Relaxed structures: K2Au3

Biaxial strain was applied to K2Au3 in the (001) plane. Positive strain is tensile. The atoms and the rest of the lattice relaxed, so that the only stress is the imposed one.

K2Au3 (Immm), relaxed in r2SCAN (VASP):
{"group": "Immm", "cell": {"a": 4.905, "b": 5.498, "c": 10.036}, "sites": [["Au", "2a", 0, 0, 0], ["Au", "4h", 0, 0.246, 0.5], ["K", "4j", 0, 0.5, 0.1951]]}

K2Au3 (Immm), relaxed in PBEsol (Quantum ESPRESSO):
{"group": "Immm", "cell": {"a": 4.83, "b": 5.444, "c": 9.983}, "sites": [["Au", "2a", 0, 0, 0], ["Au", "4h", 0, 0.2464, 0.5], ["K", "4j", 0, 0.5, 0.1956]]}

K2Au3 (Immm), relaxed in LDA (VASP):
{"group": "Immm", "cell": {"a": 4.776, "b": 5.394, "c": 9.764}, "sites": [["Au", "2a", 0, 0, 0], ["Au", "4h", 0, 0.2461, 0.5], ["K", "4j", 0, 0.5, 0.196]]}

K2Au3 (Immm), +1.2% biaxial strain in the (001) plane, relaxed in r2SCAN (VASP):
{"group": "Immm", "cell": {"a": 4.963, "b": 5.565, "c": 9.952}, "sites": [["Au", "2a", 0, 0, 0], ["Au", "4h", 0, 0.2463, 0.5], ["K", "4j", 0, 0.5, 0.1942]]}

K2Au3 (Immm), +1.2% biaxial strain in the (001) plane, relaxed in PBEsol (Quantum ESPRESSO):
{"group": "Immm", "cell": {"a": 4.888, "b": 5.509, "c": 9.907}, "sites": [["Au", "2a", 0, 0, 0], ["Au", "4h", 0, 0.2469, 0.5], ["K", "4j", 0, 0.5, 0.1948]]}

K2Au3 (Immm), +2.4% biaxial strain in the (001) plane, relaxed in r2SCAN (VASP) (doubtful):
{"group": "Immm", "cell": {"a": 5.022, "b": 5.631, "c": 9.866}, "sites": [["Au", "2a", 0, 0, 0], ["Au", "4h", 0, 0.2467, 0.5], ["K", "4j", 0, 0.5, 0.1933]]}

K2Au3 (Immm), +2.4% biaxial strain in the (001) plane, relaxed in PBEsol (Quantum ESPRESSO):
{"group": "Immm", "cell": {"a": 4.946, "b": 5.574, "c": 9.827}, "sites": [["Au", "2a", 0, 0, 0], ["Au", "4h", 0, 0.2475, 0.5], ["K", "4j", 0, 0.5, 0.1938]]}

K2Au3 (Immm), +3.6% biaxial strain in the (001) plane, relaxed in r2SCAN (VASP) (doubtful):
{"group": "Immm", "cell": {"a": 5.081, "b": 5.697, "c": 9.781}, "sites": [["Au", "2a", 0, 0, 0], ["Au", "4h", 0, 0.2472, 0.5], ["K", "4j", 0, 0.5, 0.1924]]}

K2Au3 (Immm), +3.6% biaxial strain in the (001) plane, relaxed in PBEsol (Quantum ESPRESSO):
{"group": "Immm", "cell": {"a": 5.004, "b": 5.639, "c": 9.738}, "sites": [["Au", "2a", 0, 0, 0], ["Au", "4h", 0, 0.2482, 0.5], ["K", "4j", 0, 0.5, 0.1929]]}

K2Au3 (Immm), +3.6% biaxial strain in the (001) plane, relaxed in LDA (VASP):
{"group": "Immm", "cell": {"a": 4.948, "b": 5.588, "c": 9.51}, "sites": [["Au", "2a", 0, 0, 0], ["Au", "4h", 0, 0.2478, 0.5], ["K", "4j", 0, 0.5, 0.1929]]}

K2Au3 (Immm), +3.6% biaxial strain in the (001) plane, other dimensions held, relaxed in r2SCAN (VASP):
{"group": "Immm", "cell": {"a": 5.081, "b": 5.697, "c": 10.036}, "sites": [["Au", "2a", 0, 0, 0], ["Au", "4h", 0, 0.2476, 0.5], ["K", "4j", 0, 0.5, 0.1921]]}

K2Au3 (Immm), +3.6% biaxial strain in the (001) plane, other dimensions held, relaxed in PBEsol (Quantum ESPRESSO):
{"group": "Immm", "cell": {"a": 5.004, "b": 5.639, "c": 9.982}, "sites": [["Au", "2a", 0, 0, 0], ["Au", "4h", 0, 0.2487, 0.5], ["K", "4j", 0, 0.5, 0.1923]]}
